Relaxed structures: Sc2InN3

Films of Sc2InN3 with (001) faces were cut to different thicknesses. Each has the bulk's composition, and bare surfaces. The in-plane lattice was held at the bulk's, and all atoms relaxed.

Sc2InN3 (Cmcm), relaxed in HSE06:
{"group": "Cmcm", "cell": {"a": 4.549, "b": 13.621, "c": 4.54}, "sites": [["In", "4c", 0, 0.0846, 0.25], ["N", "4c", 0, 0.0868, 0.75], ["N", "4c", 0, 0.2564, 0.25], ["N", "4c", 0, 0.4173, 0.75], ["Sc", "4c", 0, 0.25, 0.75], ["Sc", "4c", 0, 0.417, 0.25]]}

Sc2InN3 (Cmcm), relaxed in r2SCAN+D3(BJ)-ATM:
{"group": "Cmcm", "cell": {"a": 4.55, "b": 13.624, "c": 4.54}, "sites": [["In", "4c", 0, 0.0847, 0.25], ["N", "4c", 0, 0.0868, 0.75], ["N", "4c", 0, 0.2564, 0.25], ["N", "4c", 0, 0.4172, 0.75], ["Sc", "4c", 0, 0.25, 0.75], ["Sc", "4c", 0, 0.417, 0.25]]}

The (001) surface of Sc2InN3 (Cmcm), 4.5 Å film, relaxed in HSE06:
12
Lattice="7.1803 0.0007 0 -1.4412 4.3143 0 0 0 15.2636" pbc="T T F"
N 4.633 3.946 6.401
In 1.08 0.361 6.545
Sc 5.387 1.799 6.543
N 3.283 1.097 6.594
N 0.366 2.52 6.588
Sc 2.528 3.243 6.562
Sc 3.211 1.073 8.702
N 5.374 1.795 8.676
Sc 0.352 2.516 8.72
N 2.457 3.219 8.67
In 4.659 3.954 8.718
N 1.106 0.369 8.863

The (001) surface of Sc2InN3 (Cmcm), 4.5 Å film, relaxed in PBEsol:
12
Lattice="7.1641 0.0001 0 -1.4383 4.3057 0 0 0 15.2636" pbc="T T F"
N 4.612 3.934 6.395
In 1.079 0.36 6.542
Sc 5.371 1.794 6.548
N 3.287 1.098 6.604
N 0.367 2.516 6.597
Sc 2.527 3.237 6.563
Sc 3.198 1.068 8.701
N 5.359 1.79 8.667
Sc 0.355 2.512 8.716
N 2.438 3.208 8.659
In 4.647 3.945 8.721
N 1.114 0.372 8.869

The (001) surface of Sc2InN3 (Cmcm), 4.5 Å film, relaxed in r2SCAN:
12
Lattice="7.1997 0.0004 0 -1.4453 4.3265 0 0 0 15.2636" pbc="T T F"
N 4.643 3.956 6.402
In 1.081 0.361 6.534
Sc 5.399 1.804 6.541
N 3.292 1.1 6.596
N 0.367 2.527 6.591
Sc 2.538 3.253 6.558
Sc 3.216 1.074 8.706
N 5.387 1.799 8.673
Sc 0.355 2.523 8.723
N 2.462 3.227 8.667
In 4.673 3.966 8.73
N 1.111 0.371 8.862

The (001) surface of Sc2InN3 (Cmcm), 4.5 Å film, relaxed in r2SCAN+D3(BJ)-ATM:
12
Lattice="7.182 0.0004 0 -1.4417 4.3158 0 0 0 15.2636" pbc="T T F"
N 4.632 3.946 6.401
In 1.079 0.36 6.533
Sc 5.387 1.799 6.54
N 3.283 1.097 6.595
N 0.366 2.521 6.59
Sc 2.531 3.244 6.557
Sc 3.209 1.072 8.707
N 5.374 1.795 8.673
Sc 0.354 2.517 8.724
N 2.457 3.219 8.668
In 4.661 3.956 8.731
N 1.109 0.37 8.863

The (001) surface of Sc2InN3 (Cmcm), 6.8 Å film, relaxed in HSE06:
18
Lattice="7.1803 0.0007 0 -1.4412 4.3143 0 0 0 17.5272" pbc="T T F"
In 1.085 0.363 6.479
N 0.374 2.523 6.525
N 4.621 3.942 6.458
N 3.313 1.107 6.57
Sc 5.372 1.795 6.574
Sc 2.521 3.24 6.574
N 1.111 0.371 8.764
Sc 3.181 1.063 8.764
N 5.395 1.802 8.764
Sc 0.35 2.515 8.764
N 2.435 3.211 8.764
In 4.667 3.957 8.764
In 1.085 0.363 11.048
N 3.313 1.107 10.957
Sc 5.372 1.795 10.953
N 0.374 2.523 11.002
Sc 2.521 3.24 10.953
N 4.621 3.942 11.07

The (001) surface of Sc2InN3 (Cmcm), 6.8 Å film, relaxed in PBEsol:
18
Lattice="7.1641 0.0001 0 -1.4383 4.3057 0 0 0 17.5272" pbc="T T F"
In 1.083 0.362 6.472
N 0.378 2.519 6.539
N 4.602 3.93 6.451
N 3.319 1.109 6.588
Sc 5.356 1.789 6.588
Sc 2.519 3.235 6.586
N 1.11 0.371 8.764
Sc 3.165 1.057 8.764
N 5.382 1.798 8.764
Sc 0.349 2.51 8.764
N 2.421 3.202 8.764
In 4.653 3.947 8.764
N 3.319 1.109 10.94
Sc 5.356 1.789 10.939
Sc 2.519 3.235 10.941
N 0.378 2.519 10.988
In 1.083 0.362 11.055
N 4.602 3.93 11.076

The (001) surface of Sc2InN3 (Cmcm), 6.8 Å film, relaxed in r2SCAN:
18
Lattice="7.1997 0.0004 0 -1.4453 4.3265 0 0 0 17.5272" pbc="T T F"
In 1.088 0.363 6.466
N 0.376 2.53 6.526
N 4.632 3.952 6.453
N 3.324 1.11 6.57
Sc 5.384 1.799 6.57
Sc 2.529 3.25 6.569
N 1.114 0.372 8.764
Sc 3.185 1.064 8.764
N 5.409 1.807 8.764
Sc 0.352 2.522 8.764
N 2.442 3.22 8.764
In 4.681 3.968 8.764
N 3.324 1.11 10.957
Sc 5.384 1.799 10.957
N 0.376 2.53 11.001
Sc 2.529 3.25 10.958
In 1.088 0.363 11.062
N 4.632 3.952 11.074

The (001) surface of Sc2InN3 (Cmcm), 6.8 Å film, relaxed in r2SCAN+D3(BJ)-ATM:
18
Lattice="7.182 0.0004 0 -1.4417 4.3158 0 0 0 17.5272" pbc="T T F"
In 1.086 0.363 6.468
N 0.375 2.524 6.527
N 4.621 3.942 6.453
N 3.315 1.107 6.571
Sc 5.372 1.795 6.571
Sc 2.523 3.241 6.57
N 1.11 0.371 8.764
Sc 3.179 1.062 8.764
N 5.395 1.802 8.764
Sc 0.351 2.516 8.764
N 2.437 3.213 8.764
In 4.668 3.958 8.764
N 3.315 1.107 10.956
Sc 5.372 1.795 10.956
N 0.375 2.524 11
Sc 2.523 3.241 10.957
In 1.086 0.363 11.059
N 4.621 3.942 11.074

The (001) surface of Sc2InN3 (Cmcm), 9.1 Å film, relaxed in HSE06:
24
Lattice="7.1803 0.0007 0 -1.4412 4.3143 0 0 0 19.7908" pbc="T T F"
N 4.627 3.943 6.435
In 1.087 0.363 6.485
N 0.371 2.522 6.535
N 3.302 1.103 6.58
Sc 5.377 1.796 6.563
Sc 2.509 3.236 6.574
N 5.394 1.802 8.731
N 2.428 3.209 8.741
In 4.66 3.955 8.728
N 1.12 0.374 8.788
Sc 3.199 1.069 8.761
Sc 0.352 2.516 8.765
N 3.311 1.106 11.05
Sc 5.387 1.799 11.026
Sc 2.54 3.246 11.03
N 4.62 3.941 11.002
In 1.079 0.36 11.063
N 0.345 2.513 11.06
Sc 3.23 1.079 13.217
Sc 0.362 2.519 13.228
N 2.438 3.212 13.21
N 5.368 1.793 13.256
In 4.652 3.952 13.305
N 1.112 0.372 13.356

The (001) surface of Sc2InN3 (Cmcm), 9.1 Å film, relaxed in PBEsol:
24
Lattice="7.1641 0.0001 0 -1.4383 4.3057 0 0 0 19.7908" pbc="T T F"
N 4.606 3.932 6.428
In 1.086 0.363 6.48
N 3.307 1.105 6.603
Sc 5.361 1.791 6.578
N 0.374 2.518 6.551
Sc 2.505 3.23 6.587
N 5.382 1.798 8.734
N 2.413 3.199 8.745
In 4.647 3.945 8.725
N 1.121 0.374 8.79
Sc 3.186 1.064 8.768
Sc 0.352 2.511 8.77
N 3.313 1.107 11.046
Sc 5.374 1.795 11.02
Sc 2.54 3.242 11.023
N 4.605 3.931 11.001
In 1.079 0.36 11.065
N 0.344 2.508 11.057
Sc 3.221 1.076 13.204
N 5.352 1.788 13.24
Sc 0.365 2.515 13.212
N 2.419 3.201 13.187
In 4.64 3.943 13.311
N 1.12 0.374 13.362

The (001) surface of Sc2InN3 (Cmcm), 9.1 Å film, relaxed in r2SCAN:
24
Lattice="7.1997 0.0004 0 -1.4453 4.3265 0 0 0 19.7908" pbc="T T F"
N 4.637 3.954 6.427
In 1.089 0.364 6.469
N 0.373 2.529 6.534
N 3.312 1.106 6.578
Sc 5.39 1.8 6.556
Sc 2.516 3.245 6.565
N 5.408 1.806 8.727
N 2.434 3.218 8.737
In 4.672 3.965 8.726
N 1.122 0.375 8.784
Sc 3.205 1.071 8.758
Sc 0.355 2.523 8.762
Sc 5.4 1.804 11.029
Sc 2.55 3.256 11.033
N 4.632 3.952 11.006
In 1.082 0.361 11.064
N 3.32 1.109 11.054
N 0.347 2.52 11.064
Sc 3.238 1.082 13.226
Sc 0.365 2.526 13.235
N 2.443 3.221 13.212
N 5.381 1.798 13.257
In 4.665 3.963 13.322
N 1.118 0.373 13.364

The (001) surface of Sc2InN3 (Cmcm), 9.1 Å film, relaxed in r2SCAN+D3(BJ)-ATM:
24
Lattice="7.182 0.0004 0 -1.4417 4.3158 0 0 0 19.7908" pbc="T T F"
N 4.625 3.944 6.43
In 1.087 0.363 6.474
N 0.372 2.523 6.537
N 3.303 1.103 6.582
Sc 5.377 1.796 6.559
Sc 2.51 3.237 6.568
N 5.394 1.802 8.73
N 2.429 3.21 8.74
In 4.66 3.955 8.729
N 1.119 0.374 8.786
Sc 3.198 1.068 8.761
Sc 0.353 2.517 8.765
Sc 5.387 1.8 11.026
Sc 2.543 3.248 11.03
N 4.621 3.942 11.005
In 1.08 0.361 11.062
N 3.312 1.106 11.05
N 0.346 2.514 11.061
Sc 3.23 1.079 13.222
Sc 0.363 2.52 13.231
N 2.437 3.213 13.209
N 5.368 1.793 13.254
In 4.653 3.953 13.317
N 1.115 0.372 13.361
